Relaxed structures from a DFT study of F on Sb's site in AlSb (F-43m)

They can include metastable forms and reference structures, such as a clean host or a free molecule. Learned potentials proposed many of the starting structures, and made any amorphous part.

A periodic cell (Al64FSb63, charge -1, atomic moments summing to 0.3 μB), relaxed in r2SCAN+rVV10:
128
Lattice="-12.3163 0 12.3163 0 12.3163 12.3163 -12.3163 12.3163 0" pbc="T T T"
Al -12.305 12.566 0.357
Al -15.406 12.301 3.14
Al -9.593 12.559 3.068
Sb -13.693 13.851 4.451
Sb -4.562 4.595 4.58
Sb -7.683 7.701 4.601
Sb -10.814 10.775 4.641
Al -15.283 15.342 6.046
Al -6.105 6.154 6.109
Al -9.219 9.261 6.127
Al -6.188 0.004 6.192
Al -9.233 3.086 6.153
Al -12.321 6.158 6.169
Al -12.381 12.3 6.163
Sb -13.817 16.914 7.638
Sb -7.667 4.637 7.66
Sb -10.776 7.741 7.663
Sb -4.595 7.702 7.673
Sb -13.894 10.766 7.739
Sb -7.689 10.797 7.678
Sb -10.778 13.849 7.662
Sb -16.901 13.87 7.662
Al -12.32 3.071 9.247
Al -6.151 3.091 9.229
Al -9.197 6.223 9.162
Al -3.03 6.156 9.183
Al -6.13 9.264 9.207
Al -9.246 12.325 9.219
Al -12.304 15.383 9.215
Al -6.159 15.395 9.237
Al -9.288 0.027 9.308
Al -15.413 6.16 9.257
Al -18.499 9.248 9.26
Al -12.327 9.228 9.252
Al -15.431 12.318 9.264
Sb -10.784 4.729 10.668
Sb -16.896 16.952 10.744
Sb -13.868 7.693 10.801
Sb -7.671 7.731 10.75
Sb -16.991 10.803 10.82
Sb -10.771 10.774 10.771
Sb -4.599 10.797 10.764
Sb -7.699 13.849 10.774
Sb -20.066 13.921 10.83
Sb -13.855 13.859 10.771
Sb -10.782 16.934 10.773
Sb -13.84 20.02 10.763
Al -15.356 3.11 12.327
Al -9.178 3.383 12.26
Al -12.349 6.111 12.337
Al -18.484 6.177 12.321
Al -6.079 6.224 12.275
Al -15.418 9.243 12.32
Al -9.236 9.23 12.314
Al -21.583 9.308 12.339
Al -3.046 9.265 12.299
Al -12.314 12.316 12.311
Al -6.143 12.324 12.32
Al -15.389 15.402 12.312
Al -9.235 15.398 12.311
Al -12.313 18.48 12.319
Al -18.546 12.341 12.366
F -22.698 15.181 13.483
Sb -10.764 7.669 13.841
Sb -7.694 10.776 13.849
Sb -13.623 4.368 13.908
Sb -16.91 7.674 13.877
Sb -13.85 10.775 13.851
Sb -20.177 10.921 13.935
Sb -4.591 13.85 13.855
Sb -16.933 13.865 13.853
Sb -10.775 13.86 13.854
Sb -13.859 16.945 13.859
Sb -7.699 16.935 13.859
Sb -19.901 17.047 13.862
Sb -10.786 20.031 13.861
Sb -16.899 20.059 13.857
Sb -13.876 23.096 13.894
Al -24.005 14.554 14.76
Al -15.264 6.032 15.319
Al -12.298 9.219 15.374
Al -6.175 9.23 15.405
Al -18.517 9.29 15.364
Al -15.389 12.32 15.387
Al -9.234 12.315 15.392
Al -18.482 15.387 15.399
Al -12.317 15.399 15.393
Al -6.141 15.384 15.381
Al -21.574 18.429 15.425
Al -15.406 18.474 15.403
Al -9.242 18.482 15.39
Al -12.339 21.548 15.418
Sb -23.146 16.686 16.699
Sb -13.822 7.648 16.896
Sb -16.924 10.772 16.92
Sb -10.774 10.773 16.927
Sb -20.059 13.847 16.901
Sb -13.858 13.866 16.935
Sb -7.697 13.86 16.932
Sb -16.951 16.938 16.943
Sb -10.781 16.943 16.936
Sb -20.038 20.009 16.945
Sb -13.877 20.007 16.957
Sb -16.979 23.085 16.972
Al -24.559 18.35 18.338
Al -15.359 9.213 18.436
Al -18.476 12.333 18.436
Al -21.565 15.427 18.431
Al -12.31 12.32 18.466
Al -15.398 15.407 18.479
Al -18.495 18.475 18.489
Al -15.421 21.549 18.498
Al -21.558 21.56 18.495
Sb -13.844 10.774 20.001
Sb -16.932 13.857 20.008
Sb -10.776 13.866 20.012
Sb -20.032 16.934 20.024
Sb -13.863 16.94 20.032
Sb -23.117 19.992 19.986
Sb -16.961 20.015 20.037
Sb -20.059 23.119 20.07
Al -15.358 12.335 21.553
Al -21.562 18.492 21.557
Al -24.605 21.608 21.594
Sb -13.823 13.847 23.138
Sb -16.948 16.936 23.111
Sb -20.049 20.049 23.122
Sb -23.178 23.241 23.252

A periodic cell (Al64FSb63, charge +2), relaxed in r2SCAN+rVV10:
128
Lattice="-12.3163 0 12.3163 0 12.3163 12.3163 -12.3163 12.3163 0" pbc="T T T"
Al -12.074 12.182 0.24
Al -9.484 12.181 2.832
Al -6.163 3.085 3.087
Al -6.183 9.255 3.083
Al -0.334 3.457 3.415
Sb -4.626 4.639 4.614
Sb -7.711 7.699 4.604
Sb -10.847 10.75 4.594
Sb -13.88 13.824 4.643
Al -9.233 9.253 6.133
Al -9.238 15.339 6.136
Al -6.155 0.009 6.158
Al -9.229 3.085 6.153
Al -3.096 3.125 6.178
Al -6.159 6.187 6.156
Al -12.307 12.311 6.187
Sb -7.7 4.64 7.689
Sb -10.797 7.724 7.668
Sb -4.618 7.717 7.697
Sb -13.873 10.774 7.69
Sb -7.712 10.796 7.678
Sb -16.932 13.865 7.697
Sb -10.784 13.858 7.705
Sb -13.849 16.958 7.706
Al -6.134 3.125 9.217
Al -9.215 6.225 9.197
Al -3.077 6.188 9.238
Al -12.32 9.254 9.232
Al -6.143 9.278 9.219
Al -15.395 12.323 9.236
Al -9.238 12.32 9.239
Al -12.322 15.4 9.241
Al -6.148 15.368 9.227
Al -9.236 18.423 9.209
Al -0.006 9.256 9.26
Sb -10.828 4.693 10.733
Sb -19.986 13.826 10.749
Sb -13.873 7.715 10.759
Sb -7.687 7.74 10.766
Sb -16.941 10.775 10.758
Sb -10.786 10.79 10.77
Sb -4.602 10.795 10.788
Sb -13.86 13.859 10.771
Sb -7.695 13.852 10.775
Sb -10.775 16.922 10.776
Sb -16.925 16.957 10.782
Sb -13.841 20.016 10.79
Al -8.901 3.456 11.981
Al -12.306 6.25 12.326
Al -6.116 6.229 12.297
Al -15.4 9.254 12.312
Al -9.225 9.28 12.305
Al -3.056 9.255 12.309
Al -18.445 12.311 12.323
Al -12.317 12.329 12.315
Al -6.16 12.321 12.317
Al -3.055 15.342 12.318
Al -15.39 15.4 12.31
Al -9.235 15.385 12.315
Al -6.13 18.425 12.315
Al -12.313 18.456 12.319
Al -9.197 21.448 12.274
Sb -13.899 4.695 13.805
Sb -16.964 7.725 13.836
Sb -20.038 10.751 13.785
Sb -13.862 10.792 13.846
Sb -16.928 13.858 13.848
Sb -10.775 7.766 13.858
Sb -7.691 10.791 13.864
F -23.096 12.736 13.851
Sb -10.776 13.857 13.856
Sb -4.626 13.861 13.863
Sb -13.855 16.922 13.857
Sb -7.697 16.923 13.855
Sb -19.967 17.009 13.906
Sb -16.904 20.045 13.881
Sb -10.776 19.993 13.856
Sb -13.834 23.067 13.923
Al -15.434 6.227 15.417
Al -9.246 6.244 15.386
Al -12.328 9.281 15.407
Al -6.155 9.256 15.401
Al -15.394 12.321 15.394
Al -9.236 12.328 15.396
Al -3.108 12.312 15.386
Al -18.497 15.338 15.394
Al -12.318 15.384 15.396
Al -15.424 18.422 15.397
Al -9.239 18.455 15.393
Al -12.359 21.447 15.435
Sb -20.206 13.788 16.744
Sb -13.866 7.742 16.945
Sb -16.955 10.797 16.921
Sb -10.768 10.792 16.941
Sb -13.858 13.853 16.937
Sb -7.694 13.858 16.938
Sb -16.969 16.884 16.94
Sb -10.777 16.922 16.934
Sb -23.042 17.01 16.983
Sb -13.895 19.928 16.973
Sb -19.997 20.029 16.951
Sb -16.926 23.091 16.953
Al -18.549 12.332 18.401
Al -12.335 6.231 18.517
Al -15.413 9.279 18.49
Al -9.23 9.256 18.477
Al -12.315 12.322 18.472
Al -15.407 15.367 18.485
Al -12.316 18.423 18.501
Al -18.476 18.454 18.473
Al -15.398 21.528 18.478
Sb -13.843 10.797 20.03
Sb -16.936 13.814 20.014
Sb -10.768 13.86 20.006
Sb -20.009 16.885 19.981
Sb -13.86 16.885 20.045
Sb -23.067 20.046 20.045
Sb -16.934 19.989 20.015
Sb -19.993 23.092 20.019
Al -9.243 12.312 21.522
Al -15.323 12.331 21.626
Al -12.315 15.341 21.576
Al -15.393 18.452 21.556
Al -18.47 21.529 21.55
Sb -16.902 16.885 23.089
Sb -19.976 19.929 23.054
Sb -23.023 23.068 23.113
Sb -13.667 13.791 23.281

A periodic cell (Al64FSb63), relaxed in r2SCAN+rVV10:
128
Lattice="-12.3163 0 12.3163 0 12.3163 12.3163 -12.3163 12.3163 0" pbc="T T T"
Al -12.098 12.107 0.219
Al -9.463 12.111 2.853
Al -6.142 3.064 3.081
Al -6.158 9.205 3.084
Al -15.325 12.363 3.097
Sb -13.617 13.977 4.374
Sb -4.597 4.612 4.607
Sb -7.696 7.66 4.621
Sb -10.838 10.703 4.624
Al -12.338 12.365 6.084
Al -15.302 15.368 6.056
Al -9.237 3.064 6.175
Al -6.147 6.129 6.17
Al -9.233 9.205 6.159
Al -3.095 9.26 6.167
Al -18.455 12.325 6.18
Sb -13.865 10.82 7.65
Sb -7.71 4.611 7.721
Sb -10.792 7.681 7.709
Sb -4.623 7.698 7.696
Sb -7.712 10.782 7.678
Sb -16.938 13.909 7.696
Sb -10.78 13.855 7.661
Sb -13.852 16.925 7.669
Al -3.099 6.127 9.219
Al -15.391 6.16 9.242
Al -12.323 9.283 9.2
Al -6.15 9.26 9.224
Al -15.421 12.327 9.213
Al -9.244 12.329 9.22
Al -12.322 15.379 9.215
Al -9.233 18.417 9.198
Al -12.328 21.517 9.23
Al -12.296 3.062 9.313
Al -9.235 6.158 9.269
Al -21.536 12.363 9.31
Al -18.578 15.368 9.334
Sb -13.895 7.78 10.739
Sb -10.798 4.655 10.835
Sb -7.697 7.732 10.773
Sb -16.983 10.819 10.769
Sb -10.779 10.795 10.764
Sb -4.604 10.78 10.786
Sb -13.872 13.852 10.761
Sb -7.688 13.851 10.765
Sb -16.964 16.925 10.784
Sb -10.779 16.908 10.762
Sb -13.864 19.973 10.769
Sb -20.259 13.978 11.018
Al -15.322 3.062 12.337
Al -6.191 6.158 12.31
Al -12.357 6.255 12.276
Al -15.434 9.283 12.311
Al -9.241 9.266 12.318
Al -12.326 12.324 12.307
Al -6.143 12.328 12.321
Al -18.549 12.365 12.295
Al -15.417 15.379 12.312
Al -9.235 15.379 12.308
Al -12.323 18.434 12.311
Al -6.123 18.417 12.312
Al -9.204 21.438 12.275
Al -15.403 21.517 12.306
Al -9.694 3.137 12.774
Sb -13.799 4.655 13.834
Sb -16.925 7.681 13.841
Sb -20.009 10.703 13.794
F -23.099 12.458 13.847
Sb -10.777 7.73 13.856
Sb -13.869 10.795 13.854
Sb -7.688 10.795 13.857
Sb -16.972 13.855 13.853
Sb -10.78 13.851 13.854
Sb -4.587 13.854 13.858
Sb -13.871 16.909 13.855
Sb -7.69 16.906 13.854
Sb -20.073 16.972 13.875
Sb -16.949 19.995 13.869
Sb -10.779 19.966 13.854
Sb -13.87 23.017 13.909
Al -11.862 3.137 14.941
Al -15.365 6.158 15.397
Al -9.198 6.254 15.436
Al -12.316 9.265 15.393
Al -6.124 9.282 15.399
Al -15.413 12.33 15.39
Al -9.232 12.326 15.402
Al -18.553 15.379 15.374
Al -12.325 15.379 15.399
Al -15.436 18.417 15.402
Al -9.236 18.435 15.397
Al -12.357 21.438 15.429
Sb -20.207 13.773 16.742
Sb -13.862 7.732 16.936
Sb -16.955 10.782 16.921
Sb -10.777 10.795 16.945
Sb -13.867 13.851 16.946
Sb -7.686 13.851 16.948
Sb -16.987 16.883 16.941
Sb -10.78 16.907 16.944
Sb -23.074 16.973 16.877
Sb -16.89 23.135 16.94
Sb -13.897 19.924 16.974
Sb -19.976 20.094 16.974
Al -12.325 6.158 18.442
Al -18.558 12.326 18.392
Al -21.576 15.379 18.397
Al -9.236 9.281 18.509
Al -12.312 12.328 18.491
Al -15.414 15.378 18.492
Al -12.322 18.417 18.511
Al -18.477 18.477 18.472
Al -15.397 21.545 18.473
Sb -13.848 10.78 20.029
Sb -16.938 13.803 20.012
Sb -10.774 13.855 20.047
Sb -20.009 16.883 19.963
Sb -23.082 19.995 20
Sb -16.934 20.007 20.016
Sb -13.863 16.884 20.063
Sb -20.011 23.134 20.06
Al -18.458 15.378 21.535
Al -15.318 12.326 21.632
Al -18.477 21.545 21.553
Sb -16.888 16.884 23.087
Sb -19.976 19.924 23.053
Sb -23.042 23.016 23.079
Sb -13.668 13.774 23.282

A periodic cell (Al64FSb63, charge -1, atomic moments summing to 0.4 μB), relaxed in r2SCAN+rVV10:
128
Lattice="-12.3163 0 12.3163 0 12.3163 12.3163 -12.3163 12.3163 0" pbc="T T T"
Al -12.318 12.572 0.363
Al -9.241 6.167 3.072
Al -15.399 12.303 3.141
Al -9.597 12.566 3.08
Sb -13.685 13.853 4.448
Sb -4.558 4.593 4.577
Sb -7.678 7.7 4.599
Sb -10.812 10.768 4.641
Al -15.284 15.336 6.045
Al -6.102 6.151 6.107
Al -9.215 9.256 6.128
Al -9.232 3.086 6.152
Al -12.324 6.159 6.17
Al -18.497 12.324 6.193
Al -12.378 12.301 6.16
Sb -13.815 16.911 7.633
Sb -7.664 4.636 7.66
Sb -10.778 7.741 7.665
Sb -4.597 7.701 7.673
Sb -13.889 10.769 7.735
Sb -7.685 10.795 7.677
Sb -10.777 13.844 7.663
Sb -16.902 13.879 7.665
Al -12.32 3.075 9.244
Al -6.152 3.091 9.231
Al -9.196 6.22 9.163
Al -3.028 6.153 9.179
Al -6.13 9.262 9.208
Al -9.244 12.323 9.219
Al -12.303 15.383 9.213
Al -6.163 15.4 9.239
Al -9.289 0.022 9.31
Al -15.413 6.163 9.256
Al -18.501 9.249 9.261
Al -12.329 9.23 9.253
Al -15.433 12.319 9.259
Sb -10.784 4.728 10.672
Sb -16.894 16.95 10.741
Sb -13.871 7.696 10.8
Sb -7.67 7.726 10.751
Sb -16.991 10.804 10.818
Sb -10.772 10.775 10.771
Sb -4.599 10.795 10.762
Sb -7.699 13.848 10.773
Sb -20.069 13.921 10.828
Sb -13.855 13.859 10.767
Sb -10.783 16.934 10.771
Sb -13.837 20.018 10.755
Al -15.366 3.11 12.323
Al -9.183 3.376 12.265
Al -12.352 6.117 12.336
Al -18.484 6.183 12.326
Al -6.08 6.219 12.275
Al -15.422 9.245 12.322
Al -9.234 9.23 12.312
Al -21.585 9.315 12.341
Al -3.048 9.259 12.293
Al -12.317 12.316 12.31
Al -6.144 12.323 12.319
Al -15.388 15.402 12.31
Al -9.234 15.4 12.31
Al -12.311 18.482 12.317
Al -18.551 12.34 12.366
F -22.702 15.18 13.485
Sb -10.761 7.667 13.839
Sb -7.693 10.775 13.848
Sb -13.628 4.367 13.893
Sb -16.909 7.675 13.882
Sb -13.851 10.773 13.853
Sb -20.178 10.923 13.946
Sb -4.588 13.843 13.854
Sb -16.936 13.865 13.851
Sb -10.775 13.858 13.853
Sb -13.858 16.947 13.858
Sb -7.696 16.934 13.861
Sb -19.907 17.047 13.864
Sb -10.786 20.032 13.862
Sb -16.902 20.059 13.856
Sb -13.881 23.089 13.89
Al -24.005 14.554 14.76
Al -15.262 6.031 15.313
Al -12.296 9.216 15.374
Al -6.176 9.23 15.406
Al -18.516 9.29 15.361
Al -15.39 12.321 15.386
Al -9.233 12.315 15.393
Al -18.481 15.39 15.399
Al -12.316 15.401 15.393
Al -6.137 15.382 15.38
Al -21.575 18.432 15.431
Al -15.408 18.477 15.402
Al -12.343 21.545 15.419
Sb -23.137 16.682 16.705
Sb -13.819 7.643 16.894
Sb -16.922 10.767 16.919
Sb -10.774 10.771 16.927
Sb -20.054 13.851 16.906
Sb -13.857 13.863 16.935
Sb -7.693 13.859 16.931
Sb -16.951 16.94 16.943
Sb -10.78 16.944 16.937
Sb -20.039 20.012 16.95
Sb -13.881 20.007 16.959
Sb -16.976 23.087 16.967
Al -24.553 18.35 18.337
Al -15.357 9.207 18.434
Al -18.47 12.329 18.438
Al -21.562 15.426 18.439
Al -12.308 12.32 18.468
Al -15.399 15.406 18.477
Al -18.494 18.478 18.49
Al -21.561 21.561 18.5
Al -15.422 21.553 18.498
Sb -13.843 10.768 19.999
Sb -16.932 13.859 20.016
Sb -10.774 13.866 20.014
Sb -20.034 16.939 20.027
Sb -13.867 16.939 20.03
Sb -23.122 19.993 19.988
Sb -16.961 20.018 20.037
Sb -20.055 23.122 20.065
Al -15.355 12.329 21.552
Al -21.565 18.498 21.559
Al -24.601 21.61 21.594
Sb -13.828 13.855 23.135
Sb -16.951 16.941 23.11
Sb -20.053 20.05 23.127
Sb -23.188 23.244 23.256

A periodic cell (Al64FSb63, charge +1, atomic moments summing to 0.2 μB), relaxed in r2SCAN+rVV10:
128
Lattice="-12.3163 0 12.3163 0 12.3163 12.3163 -12.3163 12.3163 0" pbc="T T T"
Al -12.079 12.182 0.237
Al -9.473 12.185 2.841
Al -3.099 6.19 3.092
Al -6.181 9.238 3.08
Sb -4.623 4.623 4.611
Sb -7.708 7.687 4.608
Sb -10.839 10.743 4.594
Sb -13.824 13.861 4.584
Al -3.074 3.099 6.147
Al -9.237 9.238 6.135
Al -6.232 12.317 6.084
Al -9.243 15.347 6.12
Al -6.16 6.161 6.157
Al -0.019 6.189 6.175
Al -3.095 9.256 6.169
Al -18.47 12.311 6.163
Al -12.323 12.313 6.159
Sb -7.706 4.623 7.693
Sb -10.793 7.706 7.676
Sb -4.621 7.699 7.696
Sb -13.87 10.773 7.684
Sb -7.711 10.778 7.679
Sb -10.781 13.846 7.69
Sb -16.937 13.866 7.696
Sb -13.854 16.937 7.699
Al -6.17 3.099 9.243
Al -9.224 6.191 9.217
Al -3.082 6.161 9.234
Al -12.321 9.245 9.226
Al -6.147 9.256 9.223
Al -15.403 12.312 9.23
Al -9.241 12.308 9.233
Al -12.323 15.382 9.232
Al -6.146 15.363 9.226
Al -9.236 18.418 9.208
Al -3.008 12.317 9.308
Al -12.322 21.55 9.252
Sb -10.807 4.661 10.756
Sb -13.874 7.712 10.759
Sb -7.693 7.722 10.767
Sb -16.95 10.773 10.763
Sb -10.781 10.775 10.771
Sb -4.604 10.778 10.785
Sb -13.864 13.846 10.769
Sb -7.695 13.841 10.771
Sb -20.05 13.86 10.808
Sb -16.935 16.937 10.779
Sb -10.778 16.911 10.771
Sb -13.851 20.002 10.783
Al -9.189 3.23 12.266
Al -12.324 6.208 12.309
Al -6.143 6.189 12.298
Al -15.407 9.245 12.311
Al -9.234 9.251 12.314
Al -18.474 12.313 12.309
Al -12.321 12.312 12.312
Al -6.156 12.309 12.317
Al -3.039 15.346 12.32
Al -15.401 15.383 12.31
Al -9.236 15.373 12.311
Al -12.32 18.444 12.313
Al -6.133 18.419 12.315
Al -9.207 21.45 12.277
Al -15.38 21.552 12.311
Sb -13.875 4.66 13.825
Sb -16.956 7.705 13.84
Sb -20.039 10.742 13.792
F -23.1 12.657 13.845
Sb -10.776 7.718 13.857
Sb -13.862 10.775 13.852
Sb -7.692 10.777 13.861
Sb -16.943 13.846 13.852
Sb -10.778 13.844 13.854
Sb -4.612 13.846 13.856
Sb -13.862 16.911 13.856
Sb -7.696 16.909 13.855
Sb -19.995 16.975 13.886
Sb -16.919 20.019 13.87
Sb -10.778 19.979 13.854
Sb -13.839 23.058 13.91
Al -12.364 3.228 15.442
Al -9.232 6.204 15.404
Al -12.319 9.25 15.399
Al -15.4 12.309 15.391
Al -9.235 12.313 15.398
Al -18.513 15.346 15.389
Al -12.321 15.373 15.397
Al -6.154 15.381 15.398
Al -15.425 18.418 15.398
Al -9.238 18.444 15.395
Al -12.355 21.451 15.427
Al -18.466 21.56 15.4
Al -15.399 24.628 15.4
Sb -20.198 13.779 16.751
Sb -13.866 7.722 16.94
Sb -16.954 10.778 16.922
Sb -10.772 10.776 16.94
Sb -13.862 13.841 16.938
Sb -7.692 13.847 16.941
Sb -16.968 16.877 16.938
Sb -10.777 16.909 16.936
Sb -16.922 23.088 16.947
Sb -23.065 16.975 16.956
Sb -13.89 19.931 16.966
Sb -19.998 20.026 16.952
Al -12.316 12.308 18.477
Al -15.406 15.363 18.487
Al -9.235 15.381 18.478
Al -18.478 18.445 18.471
Al -12.317 18.42 18.499
Al -15.4 21.524 18.478
Al -21.549 21.559 18.483
Sb -13.847 10.777 20.029
Sb -16.937 13.805 20.012
Sb -10.777 13.846 20.02
Sb -20.012 16.877 19.982
Sb -13.856 16.881 20.044
Sb -23.079 20.018 20.03
Sb -16.935 19.982 20.014
Sb -20.003 23.088 20.026
Al -18.472 21.523 21.549
Al -21.551 24.627 21.55
Al -12.312 15.347 21.593
Al -15.392 18.446 21.557
Sb -16.903 16.88 23.092
Sb -19.983 19.93 23.06
Sb -23.041 23.056 23.109
Sb -13.675 13.776 23.274

A periodic cell (Al27FSb26, charge +2), relaxed in r2SCAN+rVV10:
54
Lattice="9.2372 0 -9.2372 0 9.2372 -9.2372 9.2372 9.2372 0" pbc="T T T"
F 11.003 11.647 -17.151
Sb 13.843 13.845 -16.909
Sb 16.907 16.863 -16.888
Al 12.364 15.44 -15.388
Sb 7.719 10.759 -13.87
Sb 10.865 13.838 -13.866
Sb 10.736 7.622 -13.817
Sb 13.88 10.816 -13.845
Sb 16.925 13.85 -13.845
Sb 13.871 16.972 -13.821
Al 9.211 15.311 -12.355
Al 6.159 6.163 -12.316
Al 9.247 9.24 -12.3
Al 6.099 12.257 -12.253
Al 12.306 12.273 -12.266
Sb 10.751 4.604 -10.756
Sb 7.664 7.733 -10.79
Sb 13.86 7.677 -10.779
Sb 10.783 10.739 -10.752
Sb 16.918 10.816 -10.807
Sb 7.694 13.8 -10.78
Sb 13.86 13.847 -10.786
Sb 10.805 16.844 -10.813
Sb 4.481 10.788 -10.642
Al 9.229 6.201 -9.281
Al 6.134 15.331 -9.261
Al 12.312 9.189 -9.226
Al 6.133 9.251 -9.233
Al 9.217 12.259 -9.234
Al 15.34 12.272 -9.232
Al 12.276 15.298 -9.214
Al 12.134 3.106 -9.048
Sb 7.702 4.597 -7.787
Sb 4.641 7.601 -7.743
Sb 10.769 7.67 -7.691
Sb 7.689 10.739 -7.684
Sb 13.837 10.739 -7.696
Sb 10.767 13.767 -7.688
Al 9.238 9.207 -6.162
Al 15.388 9.241 -6.16
Al 6.187 12.32 -6.183
Al 9.26 15.313 -6.173
Al 9.165 3.239 -6.086
Al 6.181 6.073 -6.139
Al 12.314 12.26 -6.137
Al 3.396 8.886 -5.843
Sb 4.621 4.559 -4.61
Sb 7.701 7.657 -4.634
Sb 10.759 10.74 -4.613
Al 3.072 0.015 -3.058
Al 0.026 3.082 -3.106
Al 6.164 9.191 -3.092
Al 3.106 6.087 -3.045
Al 8.916 8.891 -0.319

A periodic cell (Al27FSb26, charge +2), relaxed in r2SCAN+rVV10:
54
Lattice="9.2372 0 -9.2372 0 9.2372 -9.2372 9.2372 9.2372 0" pbc="T T T"
Sb 16.912 16.882 -16.88
Sb 13.864 13.872 -16.82
F 10.588 11.607 -16.599
Al 9.435 12.354 -15.532
Al 12.332 15.47 -15.326
Sb 7.835 10.815 -13.953
Sb 10.75 7.649 -13.806
Sb 13.872 10.858 -13.813
Sb 10.81 13.879 -13.843
Sb 16.943 13.886 -13.827
Sb 13.901 17 -13.821
Al 6.224 12.291 -12.356
Al 6.171 6.198 -12.287
Al 15.388 9.223 -12.303
Al 9.255 9.284 -12.305
Al 12.307 12.362 -12.259
Al 9.22 15.364 -12.323
Sb 10.707 4.63 -10.754
Sb 13.856 7.694 -10.753
Sb 7.704 7.758 -10.777
Sb 10.806 10.779 -10.757
Sb 16.913 10.843 -10.783
Sb 7.701 13.832 -10.764
Sb 13.884 13.885 -10.753
Sb 10.828 16.899 -10.788
Sb 4.618 10.778 -10.749
Al 6.153 3.111 -9.189
Al 9.216 6.226 -9.216
Al 12.33 9.243 -9.213
Al 6.186 9.269 -9.208
Al 9.25 12.298 -9.236
Al 6.135 15.349 -9.241
Al 12.306 15.35 -9.196
Sb 7.744 4.622 -7.698
Sb 4.663 7.656 -7.72
Sb 10.798 7.709 -7.68
Sb 7.73 10.776 -7.676
Sb 13.877 10.778 -7.691
Sb 10.791 13.809 -7.684
Al 9.277 15.343 -6.166
Al 6.19 0.05 -6.14
Al 3.109 3.06 -6.145
Al 6.203 6.115 -6.121
Al 9.252 9.224 -6.146
Al 6.226 12.31 -6.14
Al 3.397 8.939 -5.832
Sb 4.636 4.594 -4.601
Sb 7.702 7.705 -4.602
Sb 10.783 10.777 -4.626
Al 3.077 0.034 -3.08
Al 9.256 12.306 -3.111
Al 3.115 6.114 -3.037
Al 8.928 8.928 -0.298
Al 3.204 3.285 -0.081

A periodic cell (Al27FSb26), relaxed in r2SCAN+rVV10:
54
Lattice="9.2372 0 -9.2372 0 9.2372 -9.2372 9.2372 9.2372 0" pbc="T T T"
F 10.642 9.556 -17.302
Sb 13.901 13.937 -16.856
Sb 16.92 16.933 -16.884
Al 11.774 9.681 -15.7
Al 9.713 12.083 -15.412
Al 9.227 6.155 -15.346
Al 6.209 9.312 -15.348
Al 15.388 12.313 -15.329
Al 12.346 15.488 -15.328
Sb 10.711 7.86 -13.931
Sb 13.732 10.764 -13.938
Sb 7.791 10.856 -13.853
Sb 10.845 13.897 -13.812
Sb 16.94 13.852 -13.79
Sb 13.929 16.996 -13.802
Al 12.316 6.318 -12.403
Al 9.271 3.075 -12.271
Al 15.391 9.319 -12.333
Al 12.396 12.367 -12.27
Al 6.19 6.18 -12.249
Al 9.206 9.274 -12.243
Sb 10.782 4.723 -10.808
Sb 13.856 7.777 -10.783
Sb 4.611 10.8 -10.753
Sb 10.795 10.836 -10.758
Sb 7.687 13.891 -10.762
Sb 10.825 16.846 -10.849
Sb 7.701 7.719 -10.684
Sb 17.055 10.736 -10.682
Sb 13.959 13.848 -10.686
Al 12.454 3.308 -9.311
Al 15.387 6.221 -9.257
Al 3.148 6.181 -9.21
Al 9.258 6.178 -9.159
Al 6.137 9.263 -9.172
Al 12.339 9.311 -9.212
Al 9.248 12.361 -9.22
Al 9.343 18.27 -9.21
Al 6.307 3.098 -9.149
Sb 10.817 7.756 -7.672
Sb 7.701 10.829 -7.679
Sb 13.901 10.828 -7.67
Sb 10.785 13.905 -7.686
Sb 7.894 4.542 -7.554
Sb 4.466 7.885 -7.631
Al 3.096 3.126 -6.156
Al 6.154 6.23 -6.202
Al 9.248 9.281 -6.154
Sb 4.615 4.702 -4.635
Sb 7.686 7.753 -4.629
Sb 10.797 10.815 -4.617
Al 3.076 0.022 -3.081
Al 6.159 3.155 -3.102
Al 9.195 6.155 -3.127

A periodic cell (Al27FSb26), relaxed in r2SCAN+rVV10:
54
Lattice="9.2372 0 -9.2372 0 9.2372 -9.2372 9.2372 9.2372 0" pbc="T T T"
Al 11.95 12.345 -17.994
F 10.026 10.06 -17.267
Sb 13.839 13.897 -16.896
Sb 16.886 16.832 -16.941
Al 9.771 12.257 -15.866
Al 6.26 9.274 -15.392
Al 15.434 12.37 -15.407
Al 12.398 15.506 -15.328
Sb 7.936 10.888 -14.073
Sb 10.811 13.879 -13.931
Sb 10.762 7.647 -13.842
Sb 13.902 10.837 -13.837
Sb 16.969 13.86 -13.812
Sb 13.928 17.06 -13.793
Al 9.253 9.312 -12.374
Al 9.283 3.088 -12.269
Al 6.193 6.203 -12.309
Al 6.203 12.25 -12.337
Al 12.319 12.38 -12.323
Al 9.262 15.371 -12.341
Al 3.118 9.3 -12.222
Sb 13.871 7.704 -10.791
Sb 7.694 7.815 -10.807
Sb 10.82 10.79 -10.795
Sb 16.993 10.751 -10.751
Sb 7.717 13.826 -10.805
Sb 13.916 13.863 -10.78
Sb 10.803 16.911 -10.77
Sb 10.794 4.63 -10.696
Sb 4.466 10.916 -10.574
Al 9.231 6.258 -9.275
Al 9.259 12.304 -9.25
Al 6.225 3.087 -9.236
Al 6.139 9.322 -9.247
Al 12.352 9.26 -9.234
Al 12.332 15.356 -9.246
Al 9.197 18.345 -9.209
Sb 7.828 4.6 -7.724
Sb 4.689 7.647 -7.733
Sb 10.815 7.733 -7.691
Sb 7.723 10.794 -7.679
Sb 13.915 10.784 -7.703
Sb 10.811 13.819 -7.698
Al 3.12 3.053 -6.154
Al 9.246 15.344 -6.186
Al 6.253 6.095 -6.145
Al 9.279 9.26 -6.147
Al 3.342 9.001 -5.929
Sb 4.664 4.588 -4.617
Sb 7.729 7.706 -4.622
Sb 10.809 10.788 -4.586
Al 3.122 6.108 -3.052
Al 6.202 9.237 -3.067
Al 6.133 6.097 -0.044
